Crystal record: Sr2Ni4Si3Ge (Amm2)

This crystal was built from SrNi2Si2 (I4/mmm) by replacing 25% of the Si by Ge in an ordered pattern.

The geometry is from r2SCAN (500 eV cutoff) under symmetry constraints. Values from the hybrid HSE03, PBEsol and the machine-learned potential MACE-MPA-0 follow a separate relaxation.

Computing times, on virtual CPUs of a shared Intel Xeon server
Method | k-points | One run
r2SCAN | 6×6×6 | 5.4 min on 1 CPU
PBEsol | 6×6×6 | 3.5 min on 1 CPU
r2SCAN+rVV10 | 6×6×6 | 3.7 min on 1 CPU
HSE03 | 6×6×6 | 4.4 min on 8 CPUs
MACE-MPA-0 | n/a | under 1 s on 1 CPU
One run is the wall time to compute the 10-atom cell from scratch, at fixed geometry with those k-points, plus any analysis of its bands, orbitals and charges, which differs between methods.

The properties listed below are for a state with no moment on Ni. HSE03 tends to make a metal's bands too wide and its moments too large, so a GGA is often nearer to measurement. HSE03 is the screened hybrid HSE with about the range that was first printed for it, which is shorter than HSE06's. The density of states is a broadened average over interpolated bands, and can be 20% or more from the value at the Fermi level itself.

Property | Method and value
Formation energy (eV/atom) | r2SCAN gives −0.557, PBEsol gives −0.596, MACE-MPA-0 gives −0.550
Volume per atom (Å³) | r2SCAN gives 17.02, HSE03 gives 16.98, PBEsol gives 16.44, MACE-MPA-0 gives 17.22
Bulk modulus (GPa) | PBEsol gives 86, MACE-MPA-0 gives 62
Density of states within 0.4 eV of E_F (states/eV per atom) | r2SCAN gives 0.57, HSE03 gives 0.46, PBEsol gives 0.63

It has no band gap in r2SCAN, and the states at the Fermi level are mainly Ni d and Si p. It has none in HSE03 either.

At 0 K, r2SCAN finds no imaginary vibration at the zone centre.

The crystal is orthorhombic (Amm2). Its primitive cell in POSCAR format:
Sr2Ni4Si3Ge
1.0
-4.0837 4.0837 0
4.0862 4.0862 0
2.0419 -2.0419 -5.0984
Ge Si Ni Sr
1 3 4 2
Direct
0.1417 0.5 0.2834
0.6444 0 0.2888
0.356 0 0.712
0.8505 0.5 0.701
0.9977 0.7563 0.5038
0.5061 0.2437 0.5038
0.5061 0.7563 0.5038
0.9977 0.2437 0.5038
0.0004 0 0.0009
0.4994 0.5 0.9987